Relaxed structures: Cs2PtI6

One point defect at a time was put into Cs2PtI6: I vacancy; Cs interstitial; Pt interstitial. The perfect cell has 36 atoms. Its lattice was held, and the atoms relaxed.

A neutral I vacancy in Cs2PtI6 (Fm-3m), 36-atom cell, spin-polarized, relaxed in r2SCAN (VASP):
{"group": "P4mm", "cell": {"a": 11.568, "c": 11.568}, "sites": [["Cs", "4d", 0.2455, 0.2455, 0.7501], ["Cs", "4d", 0.2531, 0.2531, 0.2472], ["I", "1a", 0, 0, 0.2346], ["I", "1a", 0, 0, 0.7678], ["I", "1b", 0.5, 0.5, 0.2504], ["I", "2c", 0, 0.5, 0.2688], ["I", "2c", 0, 0.5, 0.7357], ["I", "4e", 0, 0.2334, 0.0015], ["I", "4e", 0, 0.2666, 0.5007], ["I", "4f", 0.2337, 0.5, 0.5023], ["I", "4f", 0.2709, 0.5, 0.9885], ["Pt", "1a", 0, 0, 0.0015], ["Pt", "1b", 0.5, 0.5, 0.0074], ["Pt", "2c", 0, 0.5, 0.5025]]}

A neutral I vacancy in Cs2PtI6 (Fm-3m), 36-atom cell, spin-polarized, relaxed in PBEsol (VASP):
{"group": "P4mm", "cell": {"a": 11.284, "c": 11.284}, "sites": [["Cs", "4d", 0.2459, 0.2459, 0.7491], ["Cs", "4d", 0.252, 0.252, 0.2479], ["I", "1a", 0, 0, 0.2376], ["I", "1a", 0, 0, 0.7635], ["I", "1b", 0.5, 0.5, 0.2552], ["I", "2c", 0, 0.5, 0.2648], ["I", "2c", 0, 0.5, 0.7388], ["I", "4e", 0, 0.237, 0.0008], ["I", "4e", 0, 0.2628, 0.5002], ["I", "4f", 0.2384, 0.5, 0.5006], ["I", "4f", 0.2673, 0.5, 0.9908], ["Pt", "1a", 0, 0, 0.0008], ["Pt", "1b", 0.5, 0.5, 0.0109], ["Pt", "2c", 0, 0.5, 0.5019]]}

A neutral Cs interstitial in Cs2PtI6 (Fm-3m), 36-atom cell, relaxed in r2SCAN (VASP):
{"group": "P-42m", "cell": {"a": 11.568, "c": 11.568}, "sites": [["Cs", "1a", 0, 0, 0], ["Cs", "1c", 0, 0, 0.5], ["Cs", "1d", 0.5, 0.5, 0], ["Cs", "2e", 0, 0.5, 0], ["Cs", "2f", 0, 0.5, 0.5], ["Cs", "2h", 0.5, 0.5, 0.3569], ["I", "4n", 0.2354, 0.2354, 0.0097], ["I", "4n", 0.2666, 0.2666, 0.4764], ["I", "8o", 0.0125, 0.2454, 0.2582], ["I", "8o", 0.2306, 0.4817, 0.2224], ["Pt", "4n", 0.2464, 0.2464, 0.2425]]}

A neutral Cs interstitial in Cs2PtI6 (Fm-3m), 36-atom cell, relaxed in PBEsol (VASP):
{"group": "Cmm2", "cell": {"a": 15.959, "b": 15.959, "c": 11.284}, "sites": [["Cs", "2a", 0, 0, 0.25], ["Cs", "2a", 0, 0, 0.6066], ["Cs", "2a", 0, 0, 0.8933], ["Cs", "2b", 0, 0.5, 0.25], ["Cs", "2b", 0, 0.5, 0.75], ["Cs", "4c", 0.25, 0.25, 0.25], ["Cs", "4c", 0.25, 0.25, 0.75], ["I", "4d", 0.2341, 0, 0.7307], ["I", "4d", 0.2374, 0.5, 0.2565], ["I", "4e", 0, 0.234, 0.7693], ["I", "4e", 0, 0.2626, 0.2435], ["I", "8f", 0.1183, 0.3729, 0.9926], ["I", "8f", 0.127, 0.3817, 0.5074], ["I", "8f", 0.1287, 0.1432, 0.0259], ["I", "8f", 0.1433, 0.1288, 0.4741], ["Pt", "4d", 0.2468, 0.5, 0.4934], ["Pt", "4e", 0, 0.2532, 0.0066]]}

A neutral Pt interstitial in Cs2PtI6 (Fm-3m), 36-atom cell, spin-polarized, relaxed in r2SCAN (VASP):
{"group": "Pm-3m", "cell": {"a": 11.568}, "sites": [["Cs", "8g", 0.2481, 0.2481, 0.2481], ["I", "6e", 0, 0, 0.2334], ["I", "6f", 0.2619, 0.5, 0.5], ["I", "12h", 0, 0.2697, 0.5], ["Pt", "1a", 0, 0, 0], ["Pt", "1b", 0.5, 0.5, 0.5], ["Pt", "3c", 0, 0.5, 0.5]]}
